Computed properties of In8Bi4SeS3 (C222)

In8Bi4SeS3 was built from In2BiSe (I41/amd) by replacing 75% of the Se by S in an ordered pattern.

r2SCAN: meta-GGA DFT, gave the structure
HSE06: hybrid DFT, relaxed for itself
PBEsol: plane-wave DFT, relaxed for itself

Computing times, on virtual CPUs of a shared AMD EPYC server
Method | k-points | One run
r2SCAN | 5×5×4 | 2.1 min on 2 CPUs
PBEsol | 5×5×4 | 2.5 min on 1 CPU
r2SCAN+rVV10 | 5×5×4 | 2.3 min on 6 CPUs
HSE06 | 5×5×4 | 98 s on 12 CPUs
HISS | 5×5×4 | 1.7 min on 12 CPUs
One run is the wall time to compute the 16-atom cell from scratch, at fixed geometry with those k-points, plus any analysis of its bands, orbitals and charges, which differs between methods.

A machine-learned potential finds that this structure, once disturbed, distorts and gains at least 14 meV per atom. The formation energy's elemental references include the S8 molecule. HSE06 tends to make a metal's bands too wide and its moments too large, so a GGA is often nearer to measurement. The density of states is a broadened average over interpolated bands, and can be 20% or more from the value at the Fermi level itself.

The crystal is orthorhombic (C222). Its primitive cell in POSCAR format:
In8Bi4SeS3
1.0
-3.0158 3.0158 -5.9107
3.0158 -3.0158 -5.9107
-6.0507 -6.0507 0
S Se In Bi
3 1 8 4
Direct
0 0 0
0 0.5 0.7511
0.5 0 0.2489
0.5 0.5 0.5
0.232 0.232 0
0.7368 0.7368 0.5
0.7724 0.2674 0.7535
0.2674 0.7724 0.2465
0.2276 0.7326 0.7535
0.7326 0.2276 0.2465
0.768 0.768 0
0.2632 0.2632 0.5
0.5 0 0.7518
0 0.5 0.2482
0.5 0.5 0
0 0 0.5

At 0 K, PBEsol finds it unstable, with imaginary vibration at the zone centre (down to 61i cm⁻¹).

Formation energy (eV/atom): r2SCAN gives −0.289, HSE06 gives −0.216, PBEsol gives −0.205
Volume per atom (Å³): r2SCAN gives 26.96, HSE06 gives 26.83, PBEsol gives 26.26
Density of states within 0.4 eV of E_F (states/eV per atom): r2SCAN gives 0.29, HSE06 gives 0.27, PBEsol gives 0.32

It has no band gap in r2SCAN, and the states at the Fermi level are mainly Bi p, In s and In p. It has none in HSE06 or HISS either.